Relaxed structures: Te

A uniaxial stress strained pure Te along [11-20]. Positive strain is tensile. The atoms and the rest of the lattice relaxed, so that the only stress is the imposed one.

Te (P3121), -2% uniaxial strain along [11-20], relaxed in PBE+D3(BJ) (VASP):
{"group": "C2", "cell": {"a": 7.502, "b": 4.224, "c": 6.01, "beta": 90.6}, "sites": [["Te", "2a", 0, 0.2885, 0], ["Te", "4c", 0.1426, 0.8558, 0.6669]]}

Te (P3121), -1% uniaxial strain along [11-20], relaxed in PBE+D3(BJ) (VASP):
{"group": "C2", "cell": {"a": 7.484, "b": 4.267, "c": 5.991, "beta": 90.34}, "sites": [["Te", "2a", 0, 0.2868, 0], ["Te", "4c", 0.1427, 0.8566, 0.6667]]}

Te (P3121), +1% uniaxial strain along [11-20], relaxed in PBE+D3(BJ) (VASP):
{"group": "C2", "cell": {"a": 7.445, "b": 4.353, "c": 5.959, "beta": 90.34}, "sites": [["Te", "2a", 0, 0.7159, 0], ["Te", "4c", 0.1428, 0.142, 0.3334]]}

Te (P3121), +2% uniaxial strain along [11-20], relaxed in PBE+D3(BJ) (VASP):
{"group": "C2", "cell": {"a": 7.426, "b": 4.396, "c": 5.941, "beta": 90.63}, "sites": [["Te", "2a", 0, 0.7174, 0], ["Te", "4c", 0.1429, 0.1413, 0.3335]]}

Te (P3121), +2% uniaxial strain along [11-20], other dimensions held, relaxed in PBE+D3(BJ) (VASP):
{"group": "C2", "cell": {"a": 7.465, "b": 4.396, "c": 5.975, "beta": 90.0}, "sites": [["Te", "2a", 0, 0.7207, 0], ["Te", "4c", 0.1423, 0.1397, 0.3328]]}
